Crystal record: Cs3K3TeS2Se3 (R3)

Cs3K3TeS2Se3 was modelled from CsRbTeSe (P3m1) by replacing Rb by K, then replacing 66.7% of the Te by S in an ordered pattern.

The geometry is from r2SCAN (VASP, 450 eV cutoff) under symmetry constraints. Values from the hybrid HSE06 (VASP) and PBEsol (GPAW) follow a separate relaxation.

Computing times, on virtual CPUs of a shared AMD EPYC server
Method | k-points | One run
r2SCAN (VASP) | 3×3×3 | not given
PBEsol (GPAW) | 3×3×3 | 3.2 min on 2 CPUs
DD-RSH-CAM (VASP) | 2×2×2 | not given
HSE06 (VASP) | 2×2×2 | not given
One run is the wall time to compute the 12-atom cell from scratch, at fixed geometry with those k-points, plus any analysis of its bands, orbitals and charges, which differs between methods. One run of DD-RSH-CAM (VASP) leaves out the run for its permittivity. Semilocal runs correct the energies, forces and stresses of HSE06 (VASP) for a coarse k-mesh, and a single run's time leaves them out.

Spin-orbit coupling is left out of the properties listed below, though the crystal holds Te. The formation energy's elemental references include the S8 molecule. The HSE06 k-mesh is coarse, which can put its gap about 0.05 eV off.

The crystal is trigonal (R3). Its primitive cell in POSCAR format:
Cs3K3TeS2Se3
1.0
-5.3651 6.5024 0
2.6826 6.5024 4.6463
2.6826 6.5024 -4.6463
Se K S Te Cs
3 3 2 1 3
Direct
0.7685 0.4352 0.1018
0.0995 0.7662 0.4328
0.4291 0.0957 0.7624
0.8139 0.1704 0.4963
0.163 0.4806 0.837
0.5037 0.8296 0.1472
0.885 0.5517 0.2184
0.5465 0.2132 0.8798
0.2324 0.899 0.5657
0.9672 0.9926 0.0167
0.326 0.35 0.3005
0.6834 0.6338 0.6593

Band gap (eV): r2SCAN gives 1.25, HSE06 gives 1.94, PBEsol gives 0.86
Formation energy (eV/atom): r2SCAN gives −1.100, HSE06 gives −1.020, PBEsol gives −0.921
Volume per atom (Å³): r2SCAN gives 40.52, HSE06 gives 40.95, PBEsol gives 38.35
Bulk modulus (GPa): r2SCAN gives 15, PBEsol gives 15

In r2SCAN the gap is indirect; the valence edge is mainly Se p and S p. The hybrid DD-RSH-CAM in the program VASP disagrees on the band gap, giving 2.99 eV.

At 0 K, PBEsol finds no imaginary vibration at the zone centre. Its r2SCAN energy of mixing from CsKTeSe and CsKSSe in the P3m1 structure is +6 meV/atom.